Relaxed structures: ScAgSn

One point defect at a time was put into ScAgSn: Sc vacancy; Sn vacancy (next to 6 Ag and 3 Sc); Sc-on-Sn antisite (next to 6 Ag and 3 Sc). The perfect cell has 27 atoms. Its lattice was held, and the atoms relaxed.

ScAgSn (P31m), relaxed in r2SCAN:
{"group": "P31m", "cell": {"a": 7.152, "c": 4.328}, "sites": [["Ag", "3c", 0, 0.7524, 0.5008], ["Sc", "3c", 0, 0.4316, 0.9994], ["Sn", "1a", 0, 0, 0.0008], ["Sn", "2b", "1/3", "2/3", 0.4993]]}

ScAgSn (P31m), relaxed in PBEsol:
{"group": "P31m", "cell": {"a": 7.067, "c": 4.297}, "sites": [["Ag", "3c", 0, 0.2467, 0.4991], ["Sc", "3c", 0, 0.5668, 0.0006], ["Sn", "1a", 0, 0, 0.9991], ["Sn", "2b", "1/3", "2/3", 0.5008]]}

A neutral Sc vacancy in ScAgSn (P31m), 27-atom cell, relaxed in r2SCAN:
26
Lattice="7.1522 0 4.3282 -3.5761 6.194 4.3282 -3.5761 -6.194 4.3282" pbc="T T T"
Sn 0.005 0 0.002
Ag -0.865 -1.54 2.161
Ag 1.78 0 2.165
Ag -0.865 1.54 2.161
Sc -2.024 -3.552 4.342
Sc 1.577 -2.749 4.302
Sc -3.056 0 4.348
Sn 0.054 0 4.336
Sc 4.053 0 4.311
Sc 1.577 2.749 4.302
Sc -2.024 3.552 4.342
Sn 0.024 -4.167 6.446
Ag -0.868 -1.554 6.449
Ag -0.868 1.554 6.449
Sn 0.024 4.167 6.446
Ag 2.724 -4.629 6.548
Sn -3.581 -2.026 6.517
Sn 3.587 -2.037 6.498
Sn -3.581 2.026 6.517
Sn 3.587 2.037 6.498
Ag 2.724 4.629 6.548
Ag 1.734 0 6.623
Sc 1.518 -2.635 8.662
Sn -0.23 0 8.657
Sc 1.518 2.635 8.662
Ag 1.724 0 10.705

A neutral Sc vacancy in ScAgSn (P31m), 27-atom cell, relaxed in PBEsol:
26
Lattice="7.0673 0 4.2969 -3.5336 6.1205 4.2969 -3.5336 -6.1205 4.2969" pbc="T T T"
Ag -0.846 -1.526 2.139
Ag -0.846 1.526 2.139
Ag 1.753 0 2.171
Sc -2.01 -3.479 4.32
Sc 1.572 -2.698 4.263
Sc -3.019 0 4.312
Sn 0.047 0 4.304
Sc 4.018 0 4.282
Sc 1.572 2.698 4.263
Sc -2.01 3.479 4.32
Sn 0.04 -4.137 6.373
Sn 3.543 -2.003 6.448
Ag -0.844 -1.549 6.391
Ag -0.844 1.549 6.391
Sn 3.543 2.003 6.448
Sn 0.04 4.137 6.373
Ag 2.71 -4.572 6.521
Sn -3.54 -1.977 6.5
Sn -3.54 1.977 6.5
Ag 2.71 4.572 6.521
Ag 1.689 0 6.593
Sc 1.495 -2.591 8.6
Sn -7.028 0 8.602
Sn -0.312 0 8.591
Sc 1.495 2.591 8.6
Ag 1.676 0 10.578

A neutral Sn vacancy (next to 6 Ag and 3 Sc) in ScAgSn (P31m), 27-atom cell, relaxed in r2SCAN:
{"group": "R3m", "cell": {"a": 12.388, "c": 12.985}, "sites": [["Ag", "9b", 0.1547, 0.0774, 0.8754], ["Ag", "9b", 0.1548, 0.0774, 0.1252], ["Ag", "9b", 0.1608, 0.0804, 0.5003], ["Sc", "9b", 0.0423, 0.5212, 0.6672], ["Sc", "9b", 0.0463, 0.5232, 0.9991], ["Sc", "9b", 0.0544, 0.5272, 0.3332], ["Sn", "3a", 0, 0, 0.3163], ["Sn", "3a", 0, 0, 0.6846], ["Sn", "18c", 0.0011, 0.3316, 0.833]]}

A neutral Sn vacancy (next to 6 Ag and 3 Sc) in ScAgSn (P31m), 27-atom cell, relaxed in PBEsol:
{"group": "R3m", "cell": {"a": 12.241, "c": 12.891}, "sites": [["Ag", "9b", 0.1552, 0.0776, 0.8729], ["Ag", "9b", 0.1552, 0.0776, 0.1278], ["Ag", "9b", 0.1607, 0.0803, 0.4997], ["Sc", "9b", 0.0438, 0.5219, 0.6677], ["Sc", "9b", 0.0451, 0.5226, 0.9995], ["Sc", "9b", 0.0546, 0.5273, 0.3326], ["Sn", "3a", 0, 0, 0.3163], ["Sn", "3a", 0, 0, 0.6842], ["Sn", "18c", 0.0014, 0.3317, 0.8331]]}

A neutral Sc-on-Sn antisite (next to 6 Ag and 3 Sc) in ScAgSn (P31m), 27-atom cell, relaxed in r2SCAN:
{"group": "R3m", "cell": {"a": 12.388, "c": 12.985}, "sites": [["Ag", "9b", 0.162, 0.081, 0.8362], ["Ag", "9b", 0.1636, 0.0818, 0.1612], ["Ag", "9b", 0.165, 0.0825, 0.5017], ["Sc", "3a", 0, 0, 0.9991], ["Sc", "9b", 0.0383, 0.5192, 0.6685], ["Sc", "9b", 0.0388, 0.5194, 0.3341], ["Sc", "9b", 0.0466, 0.5233, 0.9981], ["Sn", "3a", 0, 0, 0.3316], ["Sn", "3a", 0, 0, 0.6681], ["Sn", "18c", 0.0017, 0.3344, 0.5003]]}

A neutral Sc-on-Sn antisite (next to 6 Ag and 3 Sc) in ScAgSn (P31m), 27-atom cell, relaxed in PBEsol:
{"group": "R3m", "cell": {"a": 12.241, "c": 12.891}, "sites": [["Ag", "9b", 0.1615, 0.0807, 0.8353], ["Ag", "9b", 0.1625, 0.0813, 0.1622], ["Ag", "9b", 0.165, 0.0825, 0.5015], ["Sc", "3a", 0, 0, 0.999], ["Sc", "9b", 0.0386, 0.5193, 0.6688], ["Sc", "9b", 0.0402, 0.5201, 0.3337], ["Sc", "9b", 0.0464, 0.5232, 0.9982], ["Sn", "3a", 0, 0, 0.3325], ["Sn", "3a", 0, 0, 0.6673], ["Sn", "18c", 0.0017, 0.3348, 0.5003]]}
